Crystal record: Na3Tl2Br5 (C2/m)

The starting structure is a calculated one from the Alexandria database (agm005592360).

Method
The DFT code relaxed the cell in r2SCAN, with the DFT code's soft PAW datasets, plane waves to 500 eV, Gaussian smearing of 0.02 eV. A copy was also relaxed with the hybrid HSE06 and PBEsol.

Computing times, on virtual CPUs of a shared Intel Xeon server
Method | k-points | One run
r2SCAN | 6×6×6 | 1.9 min on 4 CPUs
PBEsol | 6×6×6 | 2.1 min on 2 CPUs
r2SCAN+SOC | 6×6×6 | 2.7 min on 4 CPUs
HSEsol | 4×4×4 | 2.6 min on 2 CPUs
HSE06 | 4×4×4 | 3.4 min on 2 CPUs
One run is the wall time to compute the 10-atom cell from scratch, at fixed geometry with those k-points, plus any analysis of its bands, orbitals and charges, which differs between methods. Semilocal runs correct the energies, forces and stresses of HSEsol and HSE06 for a coarse k-mesh, and a single run's time leaves them out.

Spin-orbit coupling is left out of the properties listed below, though the crystal holds Tl. The formation energy's elemental references include the Br2 molecule. The HSE06 k-mesh is coarse, which can put its gap about 0.05 eV off.

Properties
Property | Method and value
Band gap (eV) | r2SCAN gives 3.84, HSE06 gives 4.34, PBEsol gives 3.28
Formation energy (eV/atom) | r2SCAN gives −1.536, HSE06 gives −1.416, PBEsol gives −1.334
Volume per atom (Å³) | r2SCAN gives 31.21, HSE06 gives 32.09, PBEsol gives 30.18
Harmonic-mean electron mass (m_e) | r2SCAN gives 0.793
Harmonic-mean hole mass (m_e) | r2SCAN gives 1.00, HSE06 gives 0.96

In r2SCAN the valence edge is mainly Br p and Tl s.

Stability
At 0 K, r2SCAN finds no imaginary vibration at the zone centre.

Structure
data_Na3Tl2Br5
_symmetry_space_group_name_H-M 'C2/m'
_symmetry_Int_Tables_number 12
_cell_length_a 15.681
_cell_length_b 4.368
_cell_length_c 11.214
_cell_angle_alpha 90
_cell_angle_beta 125.64
_cell_angle_gamma 90
loop_
_atom_site_label
_atom_site_fract_x
_atom_site_fract_y
_atom_site_fract_z
Na1 0 0 0
Na2 0.6149 0 0.3775
Br1 0 0.5 0.5
Br2 0.1948 0 0.3078
Br3 0.4114 0 0.0848
Tl1 0.1722 0 0.7702

Tl has 7 Br at 3.33 to 3.47 Å.